Relaxed structures: Mo2Sn3Se10

In Mo2Sn3Se10, every Mo atom was replaced by Nb or W. Each began in the structure of Mo2Sn3Se10, and the atoms and the lattice relaxed within its symmetry.

Mo2Sn3Se10 (C2/m), unstable to distortion according to a learned potential, relaxed in rev-vdW-DF2 (VASP):
{"group": "C2/m", "cell": {"a": 34.494, "b": 3.632, "c": 5.754, "beta": 92.74}, "sites": [["Mo", "4i", 0.0989, 0.5, 0.0147], ["Se", "4i", 0.0409, 0.5, 0.7334], ["Se", "4i", 0.0696, 0, 0.2713], ["Se", "4i", 0.1291, 0, 0.7537], ["Se", "4i", 0.1595, 0.5, 0.2683], ["Se", "4i", 0.2324, 0.5, 0.716], ["Sn", "2a", 0, 0, 0], ["Sn", "4i", 0.2005, 0, 0.9985]]}

Nb2Sn3Se10 (C2/m), relaxed in r2SCAN+rVV10 (VASP):
{"group": "C2/m", "cell": {"a": 33.894, "b": 3.721, "c": 6.105, "beta": 90.14}, "sites": [["Nb", "4i", 0.0977, 0.5, 0.9482], ["Se", "4i", 0.0387, 0.5, 0.7198], ["Se", "4i", 0.0733, 0, 0.2201], ["Se", "4i", 0.1348, 0, 0.7323], ["Se", "4i", 0.1632, 0.5, 0.2338], ["Se", "4i", 0.2331, 0.5, 0.7391], ["Sn", "2a", 0, 0, 0], ["Sn", "4i", 0.2014, 0, 0.0081]]}

Nb2Sn3Se10 (C2/m), relaxed in rev-vdW-DF2 (VASP):
{"group": "C2/m", "cell": {"a": 34.148, "b": 3.721, "c": 6.003, "beta": 90.22}, "sites": [["Nb", "4i", 0.0973, 0.5, 0.9481], ["Se", "4i", 0.0395, 0.5, 0.7079], ["Se", "4i", 0.0739, 0, 0.2277], ["Se", "4i", 0.1346, 0, 0.7274], ["Se", "4i", 0.1623, 0.5, 0.2406], ["Se", "4i", 0.2329, 0.5, 0.73], ["Sn", "2a", 0, 0, 0], ["Sn", "4i", 0.2014, 0, 0.0102]]}

W2Sn3Se10 (C2/m), unstable to distortion according to a learned potential, relaxed in rev-vdW-DF2 (VASP):
{"group": "C2/m", "cell": {"a": 34.597, "b": 3.636, "c": 5.813, "beta": 92.75}, "sites": [["Se", "4i", 0.0409, 0.5, 0.7299], ["Se", "4i", 0.0708, 0, 0.2593], ["Se", "4i", 0.1295, 0, 0.7485], ["Se", "4i", 0.1593, 0.5, 0.2596], ["Se", "4i", 0.2324, 0.5, 0.717], ["Sn", "2a", 0, 0, 0], ["Sn", "4i", 0.2011, 0, 0.9996], ["W", "4i", 0.099, 0.5, 0.0002]]}
